Relaxed structures: La2SnO5

In La2SnO5, one Sn atom in 4 was replaced by Ga, In or Bi. All runs used one cell of 32 atoms, in which the atoms and the lattice relaxed.

La2SnO5 (Pbam), relaxed in r2SCAN:
{"group": "Pbam", "cell": {"a": 6.606, "b": 9.719, "c": 3.394}, "sites": [["La", "4g", 0.0582, 0.3322, 0], ["O", "2d", 0, 0.5, 0.5], ["O", "4g", 0.1691, 0.0733, 0], ["O", "4h", 0.1456, 0.8111, 0.5], ["Sn", "2b", 0, 0, 0.5]]}

Ga substituting for Sn in La2SnO5 (Pbam), 1 in 4, spin-polarized, relaxed in r2SCAN:
{"group": "C2/m", "cell": {"a": 13.17, "b": 6.804, "c": 9.622, "beta": 91.73}, "sites": [["Ga", "2b", 0, 0.5, 0], ["La", "8j", 0.0319, 0.2513, 0.6707], ["La", "8j", 0.2132, 0.252, 0.1673], ["O", "2c", 0, 0, 0.5], ["O", "2d", 0, 0.5, 0.5], ["O", "4i", 0.067, 0.5, 0.1824], ["O", "4i", 0.0713, 0, 0.1939], ["O", "4i", 0.1807, 0, 0.6902], ["O", "4i", 0.1819, 0.5, 0.691], ["O", "4i", 0.2487, 0, 0.0016], ["O", "8j", 0.0868, 0.2479, 0.9355], ["O", "8j", 0.1637, 0.2517, 0.4265], ["Sn", "2a", 0, 0, 0], ["Sn", "4i", 0.2491, 0, 0.4992]]}

Ga substituting for Sn in La2SnO5 (Pbam), 1 in 4, spin-polarized, relaxed in PBEsol:
{"group": "C2/m", "cell": {"a": 13.027, "b": 6.78, "c": 9.572, "beta": 91.52}, "sites": [["Ga", "2b", 0, 0.5, 0], ["La", "8j", 0.0317, 0.2515, 0.671], ["La", "8j", 0.214, 0.252, 0.1662], ["O", "2c", 0, 0, 0.5], ["O", "2d", 0, 0.5, 0.5], ["O", "4i", 0.0681, 0.5, 0.1846], ["O", "4i", 0.072, 0, 0.1957], ["O", "4i", 0.1796, 0, 0.692], ["O", "4i", 0.1809, 0.5, 0.6927], ["O", "4i", 0.2482, 0, 0.0014], ["O", "8j", 0.0878, 0.2496, 0.9347], ["O", "8j", 0.1622, 0.2516, 0.4268], ["Sn", "2a", 0, 0, 0], ["Sn", "4i", 0.249, 0, 0.4992]]}

Bi substituting for Sn in La2SnO5 (Pbam), 1 in 4, spin-polarized, relaxed in r2SCAN:
{"group": "C2/m", "cell": {"a": 13.164, "b": 6.861, "c": 9.809, "beta": 90.95}, "sites": [["Bi", "2a", 0, 0, 0], ["La", "8j", 0.0272, 0.2516, 0.3351], ["La", "8j", 0.2245, 0.2503, 0.8299], ["O", "2c", 0, 0, 0.5], ["O", "2d", 0, 0.5, 0.5], ["O", "4i", 0.0766, 0.5, 0.8129], ["O", "4i", 0.0772, 0, 0.7973], ["O", "4i", 0.1747, 0, 0.3116], ["O", "4i", 0.1774, 0.5, 0.313], ["O", "4i", 0.2418, 0, 0.0011], ["O", "8j", 0.0864, 0.268, 0.0816], ["O", "8j", 0.1659, 0.2521, 0.5715], ["Sn", "2b", 0, 0.5, 0], ["Sn", "4i", 0.2487, 0, 0.5001]]}

Bi substituting for Sn in La2SnO5 (Pbam), 1 in 4, spin-polarized, relaxed in PBEsol:
{"group": "C2/m", "cell": {"a": 13.039, "b": 6.834, "c": 9.75, "beta": 90.89}, "sites": [["Bi", "2a", 0, 0, 0], ["La", "8j", 0.0272, 0.2516, 0.3352], ["La", "8j", 0.2243, 0.2503, 0.83], ["O", "2c", 0, 0, 0.5], ["O", "2d", 0, 0.5, 0.5], ["O", "4i", 0.0774, 0.5, 0.811], ["O", "4i", 0.0776, 0, 0.7957], ["O", "4i", 0.174, 0, 0.3095], ["O", "4i", 0.1767, 0.5, 0.311], ["O", "4i", 0.2417, 0, 0.0012], ["O", "8j", 0.0873, 0.2673, 0.082], ["O", "8j", 0.1646, 0.2521, 0.5722], ["Sn", "2b", 0, 0.5, 0], ["Sn", "4i", 0.2486, 0, 0.5002]]}
